Crystal record: AgCuCdGeSe2S2 (C2)

This crystal was derived from AgCuCdGeSe4 (I-4) by replacing 50% of the Se by S in an ordered pattern.

How was it computed?
r2SCAN: meta-GGA DFT (our DFT code), gave the structure
HSE06: hybrid DFT (our DFT code), relaxed for itself

Computing times, on virtual CPUs of a shared AMD EPYC server
Method | k-points | One run
r2SCAN (our DFT code) | 6×6×6 | 3.1 min on 1 CPU
r2SCAN (GPAW) | 6×6×6 | not given
r2SCAN+rVV10 (our DFT code) | 6×6×6 | 1.8 min on 1 CPU
HSE06 (our DFT code) | 3×3×3 | 2.1 min on 1 CPU
PBE0-1/3 (VASP) | 3×3×3 | not given
One run is the wall time to compute the 8-atom cell from scratch, at fixed geometry with those k-points, plus any analysis of its bands, orbitals and charges, which differs between methods. Semilocal runs correct the energies, forces and stresses of HSE06 (our DFT code) and PBE0-1/3 (VASP) for a coarse k-mesh, and a single run's time leaves them out.

The formation energy's elemental references include the S8 molecule. The HSE06 k-mesh is coarse, which can put its gap about 0.05 eV off.

What does the calculation predict?
Property | r2SCAN | HSE06
Band gap (eV) | 0.41 | 1.13
Formation energy (eV/atom) | −0.439 | −0.458
Volume per atom (Å³) | 22.91 | 23.21

In r2SCAN the gap is direct; the valence edge is mainly Se p and Cu d. PBE0-1/3 typically makes a semiconductor's gap 1.1 eV too wide. The hybrid PBE0-1/3 in the program VASP disagrees on the band gap, giving 2.47 eV. Local-orbital vdW-DF2 in the program SIESTA disagrees on the volume per atom, giving 26.53 Å³.

What is known of its stability?
At 0 K, r2SCAN finds no imaginary vibration at the zone centre. Its r2SCAN energy of mixing from AgCuCdGeSe4 and AgCuCdGeS4 in the I-4 structure is +5 meV/atom.

Where are the atoms?
The crystal is monoclinic (C2). Its primitive cell in JSON:
{"lattice_angstrom": [[-2.8766, 2.9139, 5.5546], [2.8766, -2.9139, 5.5546], [2.8311, 2.8684, -5.5546]], "species": ["Cu", "Ge", "S", "S", "Se", "Se", "Ag", "Cd"], "fractional": [[0.5104, 0.5104, 0.0], [0.7443, 0.2443, 0.5], [0.4163, 0.8793, 0.0525], [0.8268, 0.3638, 0.9475], [0.1202, 0.1594, 0.5312], [0.6282, 0.589, 0.4688], [0.0129, 0.0129, 0.0], [0.2408, 0.7408, 0.5]]}